Relaxed structures: LaAuSi

Films of LaAuSi with (11-20) faces were cut to different thicknesses. Each has the bulk's composition, and bare surfaces. Indices refer to the conventional cell of the ordered crystal (P-6m2). The in-plane lattice was held at the bulk's, and all atoms relaxed.

LaAuSi (P-6m2), relaxed in PBEsol (VASP):
{"group": "P-6m2", "cell": {"a": 4.305, "c": 4.23}, "sites": [["Au", "1d", "1/3", "2/3", 0.5], ["La", "1a", 0, 0, 0], ["Si", "1f", "2/3", "1/3", 0.5]]}

The (11-20) surface of LaAuSi (P-6m2), 4.3 Å film, relaxed in r2SCAN (VASP):
6
Lattice="4.3121 0 0 0 7.5114 0 0 0 15.1528" pbc="T T F"
Au 2.156 1.18 6.505
Si 2.156 6.235 6.557
La 0 3.852 6.67
La 0 0.096 8.483
Si 2.156 2.48 8.596
Au 2.156 4.936 8.648

The (11-20) surface of LaAuSi (P-6m2), 4.3 Å film, relaxed in PBEsol (VASP):
6
Lattice="4.2296 0 0 0 7.4566 0 0 0 15.1528" pbc="T T F"
Au 2.115 1.198 6.541
Si 2.115 6.205 6.5
La 0 3.781 6.682
La 0 0.053 8.471
Au 2.115 4.927 8.612
Si 2.115 2.477 8.653

The (11-20) surface of LaAuSi (P-6m2), 6.5 Å film, relaxed in r2SCAN (VASP):
9
Lattice="4.3121 0 0 0 7.5114 0 0 0 17.3056" pbc="T T F"
Si 2.156 6.128 6.367
La 0 3.874 6.583
Au 2.156 1.076 6.692
La 0 0.02 8.653
Si 2.156 2.702 8.653
Au 2.156 5.169 8.653
Au 2.156 1.076 10.614
La 0 3.874 10.723
Si 2.156 6.128 10.939

The (11-20) surface of LaAuSi (P-6m2), 6.5 Å film, relaxed in PBEsol (VASP):
9
Lattice="4.2296 0 0 0 7.4566 0 0 0 17.3056" pbc="T T F"
Si 2.115 6.088 6.366
La 0 3.81 6.621
Au 2.115 1.084 6.68
La 0 0.033 8.653
Si 2.115 2.679 8.653
Au 2.115 5.15 8.653
Au 2.115 1.084 10.626
La 0 3.81 10.684
Si 2.115 6.088 10.939

The (11-20) surface of LaAuSi (P-6m2), 8.6 Å film, relaxed in r2SCAN (VASP):
12
Lattice="4.3121 0 0 0 7.5114 0 0 0 19.4584" pbc="T T F"
Si 2.156 6.1 6.478
La 0 3.873 6.559
Au 2.156 1.045 6.658
Si 2.156 2.63 8.583
La 0 0.028 8.66
Au 2.156 5.102 8.762
Au 2.156 1.346 10.697
La 0 3.783 10.798
Si 2.156 6.386 10.875
Au 2.156 4.801 12.8
La 0 0.117 12.899
Si 2.156 2.345 12.981

The (11-20) surface of LaAuSi (P-6m2), 8.6 Å film, relaxed in PBEsol (VASP):
12
Lattice="4.2296 0 0 0 7.4566 0 0 0 19.4584" pbc="T T F"
Si 2.115 6.068 6.461
La 0 3.802 6.608
Au 2.115 1.051 6.67
Si 2.115 2.606 8.611
La 0 0.041 8.68
Au 2.115 5.074 8.735
Au 2.115 1.345 10.723
La 0 3.769 10.778
Si 2.115 6.334 10.848
Au 2.115 4.779 12.789
La 0 0.074 12.85
Si 2.115 2.34 12.997

The (11-20) surface of LaAuSi (P-6m2), 10.8 Å film, relaxed in r2SCAN (VASP):
15
Lattice="4.3121 0 0 0 7.5114 0 0 0 21.6112" pbc="T T F"
Si 2.156 6.084 6.391
La 0 3.826 6.543
Au 2.156 1.029 6.661
La 0 0.026 8.648
Si 2.156 2.608 8.638
Au 2.156 5.092 8.67
Au 2.156 1.322 10.806
La 0 3.846 10.806
Si 2.156 6.323 10.806
Au 2.156 5.092 12.941
La 0 0.026 12.963
Si 2.156 2.608 12.974
Au 2.156 1.029 14.951
La 0 3.826 15.068
Si 2.156 6.084 15.22

The (11-20) surface of LaAuSi (P-6m2), 10.8 Å film, relaxed in PBEsol (VASP):
15
Lattice="4.2296 0 0 0 7.4566 0 0 0 21.6112" pbc="T T F"
Si 2.115 6.052 6.38
La 0 3.752 6.601
Au 2.115 1.035 6.677
La 0 0.034 8.679
Si 2.115 2.593 8.663
Au 2.115 5.07 8.661
Au 2.115 1.313 10.806
La 0 3.817 10.806
Si 2.115 6.269 10.806
La 0 0.034 12.932
Si 2.115 2.593 12.948
Au 2.115 5.07 12.95
Au 2.115 1.035 14.935
La 0 3.752 15.01
Si 2.115 6.052 15.231
